Relaxed structures: Ga4Al3P7

Biaxial strain was applied to Ga4Al3P7 in the (0001) plane. Positive strain is tensile. Indices refer to the conventional cell of the ordered crystal (R3m). On the cubic axes of the simpler crystal in which Al and Ga aren't told apart, (0001) is of the type {111}. The atoms and the rest of the lattice relaxed, so that the only stress is the imposed one.

Ga4Al3P7 (R3m), -1% biaxial strain in the (0001) plane, relaxed in PBE (Quantum ESPRESSO):
{"group": "R3m", "cell": {"a": 3.854, "c": 67.056}, "sites": [["Al", "3a", 0, 0, 0.5713], ["Al", "3a", 0, 0, 0.857], ["Al", "3a", 0, 0, 0.9999], ["Ga", "3a", 0, 0, 0.1427], ["Ga", "3a", 0, 0, 0.2856], ["Ga", "3a", 0, 0, 0.4285], ["Ga", "3a", 0, 0, 0.7142], ["P", "3a", 0, 0, 0.1072], ["P", "3a", 0, 0, 0.25], ["P", "3a", 0, 0, 0.393], ["P", "3a", 0, 0, 0.5358], ["P", "3a", 0, 0, 0.6786], ["P", "3a", 0, 0, 0.8216], ["P", "3a", 0, 0, 0.9644]]}

Ga4Al3P7 (R3m), +1% biaxial strain in the (0001) plane, relaxed in PBE (Quantum ESPRESSO):
{"group": "R3m", "cell": {"a": 3.932, "c": 66.438}, "sites": [["Al", "3a", 0, 0, 0.0001], ["Al", "3a", 0, 0, 0.5715], ["Al", "3a", 0, 0, 0.8573], ["Ga", "3a", 0, 0, 0.143], ["Ga", "3a", 0, 0, 0.2857], ["Ga", "3a", 0, 0, 0.4287], ["Ga", "3a", 0, 0, 0.7144], ["P", "3a", 0, 0, 0.1071], ["P", "3a", 0, 0, 0.2498], ["P", "3a", 0, 0, 0.3928], ["P", "3a", 0, 0, 0.5356], ["P", "3a", 0, 0, 0.6783], ["P", "3a", 0, 0, 0.8215], ["P", "3a", 0, 0, 0.9643]]}

Ga4Al3P7 (R3m), +2% biaxial strain in the (0001) plane, relaxed in PBE (Quantum ESPRESSO):
{"group": "R3m", "cell": {"a": 3.971, "c": 66.135}, "sites": [["Al", "3a", 0, 0, 0.1426], ["Al", "3a", 0, 0, 0.4284], ["Al", "3a", 0, 0, 0.9998], ["Ga", "3a", 0, 0, 0.2856], ["Ga", "3a", 0, 0, 0.5712], ["Ga", "3a", 0, 0, 0.7142], ["Ga", "3a", 0, 0, 0.8569], ["P", "3a", 0, 0, 0.0358], ["P", "3a", 0, 0, 0.1786], ["P", "3a", 0, 0, 0.3218], ["P", "3a", 0, 0, 0.4645], ["P", "3a", 0, 0, 0.6073], ["P", "3a", 0, 0, 0.7504], ["P", "3a", 0, 0, 0.893]]}

Ga4Al3P7 (R3m), +2% biaxial strain in the (0001) plane, other dimensions held, relaxed in PBE (Quantum ESPRESSO):
{"group": "R3m", "cell": {"a": 3.971, "c": 66.732}, "sites": [["Al", "3a", 0, 0, 0.1427], ["Al", "3a", 0, 0, 0.4285], ["Al", "3a", 0, 0, 0.9999], ["Ga", "3a", 0, 0, 0.2856], ["Ga", "3a", 0, 0, 0.5713], ["Ga", "3a", 0, 0, 0.7142], ["Ga", "3a", 0, 0, 0.857], ["P", "3a", 0, 0, 0.0357], ["P", "3a", 0, 0, 0.1785], ["P", "3a", 0, 0, 0.3217], ["P", "3a", 0, 0, 0.4644], ["P", "3a", 0, 0, 0.6072], ["P", "3a", 0, 0, 0.7503], ["P", "3a", 0, 0, 0.8929]]}
